Hexagonal Mn2Pb from first principles

This crystal was derived from Mn2Ge (P63/mmc) by replacing Ge by Pb.

VASP relaxed the cell in PBEsol, with PBE PAW potentials (Mn_pv, Pb_d), a 500 eV cutoff, Gaussian smearing of 0.1 eV. A copy was also relaxed with the machine-learned potential MACE-MPA-0.

Computing times, on virtual CPUs of a shared Intel Xeon server
Method | k-points | One run
PBEsol (VASP) | 10×10×7 | not given
LAK (VASP) | 10×10×7 | not given
TM (VASP) | 10×10×7 | not given
MACE-MPA-0 | n/a | under 1 s on 1 CPU
PBEsol+DMFT (w2dynamics) | 14×14×10 | 13 min on 8 CPUs
One run is the wall time to compute the 6-atom cell from scratch, at fixed geometry with those k-points, plus any analysis of its bands, orbitals and charges, which differs between methods. DMFT's k-points and times are for primitive cells, which can have fewer atoms, and one run covers its bands and all the iterations of its loop.

The formation energy's elemental references include antiferromagnetic fcc Mn. The anisotropy is the energy with the spins across an axis, as a mean over such directions, less that with them along it. Here that axis is the crystal's main axis of symmetry. It is the spin-orbit part alone, with no dipolar or shape energy, for a perfectly ordered crystal at 0 K, from the magnetic force theorem on a finer k-mesh than the one listed (in the first method, 16×16×12). In tests on 17 metals, PBEsol gave the measured sign for 16, but came within a factor of two for only 10. Bulk Mn2Pb was computed with parallel spins. At its relaxed geometry under PBEsol, the lower of two antiparallel starts ends within 15 meV per magnetic atom, so the true order is left open.

{"space_group": "P63/mmc (No. 194)", "abc_angstrom": [4.541, 4.541, 5.505], "angles": [90, 90, 120], "sites": [["Mn", "2a", 0, 0, 0], ["Mn", "2c", 0.3333, 0.6667, 0.25], ["Pb", "2d", 0.6667, 0.3333, 0.25]]}

At 0 K, MACE-MPA-0 finds it unstable against strain. In PBEsol it is unstable against its elements.

Formation energy (eV/atom): PBEsol gives 0.545, MACE-MPA-0 gives 0.454
Spin moment per atom (μB): PBEsol gives 2.06
Volume per atom (Å³): PBEsol gives 16.39, MACE-MPA-0 gives 18.21
Magnetocrystalline anisotropy (positive for an easy axis), in meV/atom: PBEsol gives 0.320

It has no band gap in PBEsol, and the states at the Fermi level are mainly Mn d. LDA in the program GPAW disagrees on the magnetocrystalline anisotropy (positive for an easy axis), giving 0.153 meV/atom. LAK in the program VASP disagrees on the spin moment per atom, giving 2.76 μB. Dynamical mean-field theory (PBEsol+DMFT in w2dynamics; U = 6 eV and J = 0.76 eV on Mn d) describes the paramagnet at 600 K. Such results depend on U and J. The paramagnet is a bad metal, in which d electrons of Mn scatter too strongly to form quasiparticles, so it has no mass enhancement. It has unscreened d moments of up to 3.5 μB.